Relaxed structures: TaTiC2

Films of TaTiC2 with (110) faces were cut to different thicknesses. Each has the bulk's composition, and bare surfaces. Indices refer to the conventional cell of the ordered crystal (P4/mmm). On the cubic axes of the simpler crystal in which Ti and Ta aren't told apart, (110) is of the type {100}. The in-plane lattice was held at the bulk's, and all atoms relaxed.

The (110) surface of TaTiC2 (P4/mmm), 4.4 Å film, relaxed in PBE (VASP):
8
Lattice="4.4081 0 0 0 4.4163 0 0 0 15.2084" pbc="T T F"
C 2.204 0 6.46
C 0 2.208 6.476
Ta 0 0 6.597
Ti 2.204 2.208 6.592
Ti 2.204 0 8.617
Ta 0 2.208 8.611
C 0 0 8.732
C 2.204 2.208 8.748

The (110) surface of TaTiC2 (P4/mmm), 6.6 Å film, relaxed in PBE (VASP):
12
Lattice="4.4081 0 0 0 4.4163 0 0 0 17.4169" pbc="T T F"
C 0 2.208 6.445
C 2.204 0 6.468
Ta 0 0 6.624
Ti 2.204 2.208 6.61
C 0 0 8.708
Ti 2.204 0 8.708
Ta 0 2.208 8.708
C 2.204 2.208 8.708
Ta 0 0 10.793
Ti 2.204 2.208 10.806
C 2.204 0 10.949
C 0 2.208 10.972

The (110) surface of TaTiC2 (P4/mmm), 8.8 Å film, relaxed in PBE (VASP):
16
Lattice="4.4081 0 0 0 4.4163 0 0 0 19.6253" pbc="T T F"
C 2.204 0 6.473
C 0 2.208 6.454
Ta 0 0 6.61
Ti 2.204 2.208 6.612
C 0 0 8.666
Ti 2.204 0 8.745
C 2.204 2.208 8.68
Ta 0 2.208 8.753
Ta 0 0 10.872
C 2.204 0 10.945
Ti 2.204 2.208 10.88
C 0 2.208 10.959
Ti 2.204 0 13.013
Ta 0 2.208 13.016
C 0 0 13.171
C 2.204 2.208 13.152

The (110) surface of TaTiC2 (P4/mmm), 11.0 Å film, relaxed in PBE (VASP):
20
Lattice="4.4081 0 0 0 4.4163 0 0 0 21.8337" pbc="T T F"
C 2.204 0 6.484
C 0 2.208 6.472
Ta 0 0 6.623
Ti 2.204 2.208 6.63
C 0 0 8.683
C 2.204 2.208 8.697
Ti 2.204 0 8.774
Ta 0 2.208 8.763
Ta 0 0 10.917
C 2.204 0 10.917
C 0 2.208 10.917
Ti 2.204 2.208 10.917
Ti 2.204 0 13.06
Ta 0 2.208 13.071
C 2.204 2.208 13.137
C 0 0 13.151
Ta 0 0 15.21
Ti 2.204 2.208 15.204
C 2.204 0 15.349
C 0 2.208 15.361
